Trigonal InSb5Te9 from first principles

The starting structure is that of Sb2Te3 (R-3m), with 1/6 of the Sb replaced by In in one ordered arrangement.

Structure relaxed by r2SCAN+rVV10 in our DFT code.

Computing times, on virtual CPUs of a shared AMD EPYC server
Method | k-points | One run
r2SCAN+rVV10 (our DFT code) | 7×7×1 | 60 s on 2 CPUs
r2SCAN+rVV10 (VASP) | 7×7×1 | not given
r2SCAN (our DFT code) | 7×7×1 | 45 s on 2 CPUs
MN15 (VASP) | 4×4×1 | not given
HSE06 (VASP) | 3×3×1 | not given
One run is the wall time to compute the 15-atom cell from scratch, at fixed geometry with those k-points, plus any analysis of its bands, orbitals and charges, which differs between methods. Semilocal runs correct the energies, forces and stresses of HSE06 (VASP) for a coarse k-mesh, and a single run's time leaves them out.

The crystal is trigonal (P3m1). Its primitive cell in POSCAR format:
InSb5Te9
1.0
2.1412 -3.7086 0
2.1412 3.7086 0
0 0 30.7153
In Sb Te
1 5 9
Direct
0 0 0.398
0 0 0.6008
0.3333 0.6667 0.9369
0.3333 0.6667 0.7296
0.6667 0.3333 0.2709
0.6667 0.3333 0.0656
0 0 0.7852
0 0 0.2159
0 0 0.0015
0.3333 0.6667 0.1211
0.3333 0.6667 0.5458
0.3333 0.6667 0.3352
0.6667 0.3333 0.4463
0.6667 0.3333 0.8816
0.6667 0.3333 0.6657

In has 6 Te at 2.88 to 3.14 Å; Sb has 6 Te at 2.99 to 3.18 Å.

Property | r2SCAN+rVV10
Formation energy (eV/atom) | −0.174